Mg3In2Si3 (Immm)

Mg3In2Si3 was built from Mg3In2Sn3 (Immm) by replacing Sn by Si.

The geometry is from r2SCAN (VASP, 500 eV cutoff) under symmetry constraints. Values from PBEsol (VASP), the machine-learned potential PET-OMAD-S and SG4 (VASP) follow a separate relaxation.

Computing times, on virtual CPUs of a shared AMD EPYC server
Method | k-points | One run
r2SCAN (VASP) | 8×8×8 | 5.6 min on 1 CPU
PBEsol (VASP) | 8×8×8 | 2.3 min on 1 CPU
SG4 (VASP) | 8×8×8 | 2.5 min on 1 CPU
rSCAN (VASP) | 8×8×8 | 7.4 min on 1 CPU
PET-OMAD-S | n/a | under 1 s on 1 CPU
One run is the wall time to compute the 8-atom cell from scratch, at fixed geometry with those k-points, plus any analysis of its bands, orbitals and charges, which differs between methods.

The cell's proportions changed by 27% as it relaxed. A machine-learned potential finds that this structure, once disturbed, distorts and gains at least 40 meV per atom. SG4 is a GGA for solids, built on the semiclassical atom's expansion to fourth order. The density of states is a broadened average over interpolated bands, and can be 20% or more from the value at the Fermi level itself.

Method | Formation energy (eV/atom) | Volume per atom (Å³) | Density of states at E_F (states/eV per atom)
r2SCAN | 0.107 | 19.77 | 0.34
PBEsol | 0.036 | 19.44 | 0.34
PET-OMAD-S | 0.041 | 19.45 | n/a
SG4 | 0.009 | 19.26 | 0.33

It has no band gap in r2SCAN.

At 0 K, PET-OMAD-S finds it unstable, with imaginary vibration at the zone centre (down to 38i cm⁻¹). In r2SCAN it is unstable against its elements.

Orthorhombic, Immm (No. 71), with a = 3.645 Å, b = 4.342 Å, c = 19.988 Å
Mg 2a (0, 0, 0), 4j (1/2, 0, 0.1180)
In 4i (0, 0, 0.2806)
Si 2c (0, 0, 1/2), 4j (0, 1/2, 0.0923)